Relaxed structures: In3Ga2As2Sb3

In In3Ga2As2Sb3, one In atom in 9 (next to 4 As) was replaced by Zn or Cd. All runs used one cell of 30 atoms, in which the atoms and the lattice relaxed.

In3Ga2As2Sb3 (F222), relaxed in r2SCAN:
{"group": "F222", "cell": {"a": 6.198, "b": 6.199, "c": 31.167}, "sites": [["As", "8h", 0.25, 0.25, 0.0486], ["Ga", "8g", 0, 0, 0.0906], ["In", "4b", 0, 0, 0.5], ["In", "8g", 0, 0, 0.3055], ["Sb", "4c", 0.25, 0.25, 0.25], ["Sb", "8h", 0.25, 0.25, 0.6389]]}

In3Ga2As2Sb3 (F222), relaxed in PBEsol:
{"group": "F222", "cell": {"a": 6.173, "b": 6.175, "c": 31.015}, "sites": [["As", "8h", 0.25, 0.25, 0.5487], ["Ga", "8g", 0, 0, 0.4094], ["In", "4a", 0, 0, 0], ["In", "8g", 0, 0, 0.1946], ["Sb", "4d", 0.25, 0.25, 0.75], ["Sb", "8h", 0.25, 0.25, 0.139]]}

In3Ga2As2Sb3 (F222), relaxed in r2SCAN+D4:
{"group": "F222", "cell": {"a": 6.173, "b": 6.174, "c": 31.046}, "sites": [["As", "8h", 0.25, 0.25, 0.5486], ["Ga", "8g", 0, 0, 0.4095], ["In", "4a", 0, 0, 0], ["In", "8g", 0, 0, 0.1945], ["Sb", "4d", 0.25, 0.25, 0.75], ["Sb", "8h", 0.25, 0.25, 0.1388]]}

Zn substituting for In (next to 4 As) in In3Ga2As2Sb3 (F222), 1 in 9, relaxed in r2SCAN:
{"group": "F222", "cell": {"a": 6.142, "b": 18.456, "c": 31.107}, "sites": [["As", "8h", 0.25, 0.25, 0.5481], ["As", "16k", 0.2381, 0.0789, 0.0451], ["Ga", "8g", 0, 0, 0.4131], ["Ga", "16k", 0.0038, 0.1647, 0.0882], ["In", "8f", 0, 0.1642, 0.5], ["In", "8g", 0, 0, 0.1935], ["In", "16k", 0.0003, 0.1668, 0.6935], ["Sb", "4d", 0.25, 0.25, 0.75], ["Sb", "8h", 0.25, 0.25, 0.1373], ["Sb", "8i", 0.25, 0.0836, 0.25], ["Sb", "16k", 0.2482, 0.0829, 0.6374], ["Zn", "4a", 0, 0, 0]]}

Zn substituting for In (next to 4 As) in In3Ga2As2Sb3 (F222), 1 in 9, relaxed in PBEsol:
{"group": "F222", "cell": {"a": 6.116, "b": 18.381, "c": 30.97}, "sites": [["As", "8h", 0.25, 0.25, 0.5482], ["As", "16k", 0.2373, 0.0787, 0.0449], ["Ga", "8g", 0, 0, 0.4132], ["Ga", "16k", 0.004, 0.1646, 0.0882], ["In", "8f", 0, 0.1643, 0.5], ["In", "8g", 0, 0, 0.1935], ["In", "16k", 0.0003, 0.1668, 0.6935], ["Sb", "4d", 0.25, 0.25, 0.75], ["Sb", "8h", 0.25, 0.25, 0.1373], ["Sb", "8i", 0.25, 0.0836, 0.25], ["Sb", "16k", 0.2479, 0.0828, 0.6374], ["Zn", "4a", 0, 0, 0]]}

Cd substituting for In (next to 4 As) in In3Ga2As2Sb3 (F222), 1 in 9, relaxed in r2SCAN:
{"group": "F222", "cell": {"a": 6.171, "b": 18.552, "c": 31.268}, "sites": [["As", "8h", 0.25, 0.25, 0.5485], ["As", "16k", 0.2493, 0.0831, 0.4519], ["Cd", "4a", 0, 0, 0], ["Ga", "8g", 0, 0, 0.4108], ["Ga", "16k", 0.0045, 0.1662, 0.0895], ["In", "8f", 0, 0.1661, 0.5], ["In", "8g", 0, 0, 0.1941], ["In", "16k", 0.001, 0.1662, 0.6941], ["Sb", "4d", 0.25, 0.25, 0.75], ["Sb", "8h", 0.25, 0.25, 0.139], ["Sb", "8i", 0.25, 0.0832, 0.25], ["Sb", "16k", 0.2487, 0.0832, 0.8617]]}

Cd substituting for In (next to 4 As) in In3Ga2As2Sb3 (F222), 1 in 9, relaxed in PBEsol:
{"group": "F222", "cell": {"a": 6.143, "b": 18.477, "c": 31.123}, "sites": [["As", "8h", 0.25, 0.25, 0.5485], ["As", "16k", 0.2497, 0.0828, 0.0478], ["Cd", "4a", 0, 0, 0], ["Ga", "8g", 0, 0, 0.4109], ["Ga", "16k", 0.0046, 0.1661, 0.0894], ["In", "8f", 0, 0.1661, 0.5], ["In", "8g", 0, 0, 0.1941], ["In", "16k", 0.0011, 0.1662, 0.6941], ["Sb", "4d", 0.25, 0.25, 0.75], ["Sb", "8h", 0.25, 0.25, 0.139], ["Sb", "8i", 0.25, 0.0831, 0.25], ["Sb", "16k", 0.2488, 0.0832, 0.8618]]}

Cd substituting for In (next to 4 As) in In3Ga2As2Sb3 (F222), 1 in 9, relaxed in r2SCAN+D4:
{"group": "F222", "cell": {"a": 6.145, "b": 18.466, "c": 31.167}, "sites": [["As", "8h", 0.25, 0.25, 0.5485], ["As", "16k", 0.2494, 0.0831, 0.4519], ["Cd", "4a", 0, 0, 0], ["Ga", "8g", 0, 0, 0.4109], ["Ga", "16k", 0.0045, 0.1662, 0.0894], ["In", "8f", 0, 0.166, 0.5], ["In", "8g", 0, 0, 0.194], ["In", "16k", 0.001, 0.1662, 0.694], ["Sb", "4d", 0.25, 0.25, 0.75], ["Sb", "8h", 0.25, 0.25, 0.1389], ["Sb", "8i", 0.25, 0.0831, 0.25], ["Sb", "16k", 0.2487, 0.0832, 0.8618]]}
